Relaxed structures: InC

One point defect at a time was put into InC: C vacancy; In interstitial; B interstitial. The perfect cell has 32 atoms. Its lattice was held, and the atoms relaxed.

InC (Fm-3m), relaxed in PBEsol (GPAW):
{"group": "Fm-3m", "cell": {"a": 4.757}, "sites": [["C", "4a", 0, 0, 0], ["In", "4b", 0, 0, 0.5]]}

A neutral C vacancy in InC (Fm-3m), 32-atom cell, relaxed in r2SCAN (VASP):
{"group": "Im-3m", "cell": {"a": 9.593}, "sites": [["C", "6b", 0, 0, 0.5], ["C", "24h", 0, 0.244, 0.244], ["In", "8c", 0.25, 0.25, 0.25], ["In", "12d", 0, 0.25, 0.5], ["In", "12e", 0, 0, 0.2594]]}

A neutral C vacancy in InC (Fm-3m), 32-atom cell, relaxed in PBEsol (GPAW):
{"group": "Im-3m", "cell": {"a": 9.513}, "sites": [["C", "6b", 0, 0, 0.5], ["C", "24h", 0, 0.2443, 0.2443], ["In", "8c", 0.25, 0.25, 0.25], ["In", "12d", 0, 0.25, 0.5], ["In", "12e", 0, 0, 0.2574]]}

A neutral In interstitial in InC (Fm-3m), 32-atom cell, relaxed in r2SCAN (VASP):
{"group": "I-43m", "cell": {"a": 9.593}, "sites": [["C", "8c", 0.1339, 0.1339, 0.1339], ["C", "24g", 0.1144, 0.3735, 0.3735], ["In", "2a", 0, 0, 0], ["In", "8c", 0.1589, 0.1589, 0.8411], ["In", "24g", 0.1187, 0.1187, 0.3739]]}

A neutral In interstitial in InC (Fm-3m), 32-atom cell, relaxed in PBEsol (GPAW):
{"group": "I-43m", "cell": {"a": 9.513}, "sites": [["C", "8c", 0.1344, 0.1344, 0.1344], ["C", "24g", 0.1135, 0.3733, 0.3733], ["In", "2a", 0, 0, 0], ["In", "8c", 0.1589, 0.1589, 0.8411], ["In", "24g", 0.1186, 0.1186, 0.3736]]}

A neutral B interstitial in InC (Fm-3m), 32-atom cell, relaxed in r2SCAN (VASP):
{"group": "R3m", "cell": {"a": 13.567, "c": 8.308}, "sites": [["B", "3a", 0, 0, 0.1767], ["C", "3a", 0, 0, 0.5185], ["C", "9b", 0.0077, 0.5039, 0.4975], ["C", "9b", 0.0684, 0.1367, 0.1668], ["C", "9b", 0.1776, 0.0888, 0.8273], ["C", "18c", 0.0808, 0.41, 0.1585], ["In", "3a", 0, 0, 0.9135], ["In", "9b", 0.002, 0.501, 0.9965], ["In", "9b", 0.0873, 0.1745, 0.6517], ["In", "9b", 0.1791, 0.0896, 0.3408], ["In", "18c", 0.0875, 0.4187, 0.6664]]}

A neutral B interstitial in InC (Fm-3m), 32-atom cell, relaxed in PBEsol (GPAW):
{"group": "R3m", "cell": {"a": 13.454, "c": 8.239}, "sites": [["B", "3a", 0, 0, 0.1781], ["C", "3a", 0, 0, 0.5138], ["C", "9b", 0.0072, 0.5036, 0.4989], ["C", "9b", 0.0691, 0.1383, 0.1652], ["C", "9b", 0.1778, 0.0889, 0.825], ["C", "18c", 0.08, 0.4098, 0.1597], ["In", "3a", 0, 0, 0.9141], ["In", "9b", 0.0034, 0.5017, 0.9954], ["In", "9b", 0.0872, 0.1743, 0.6521], ["In", "9b", 0.179, 0.0895, 0.3415], ["In", "18c", 0.0881, 0.4191, 0.667]]}
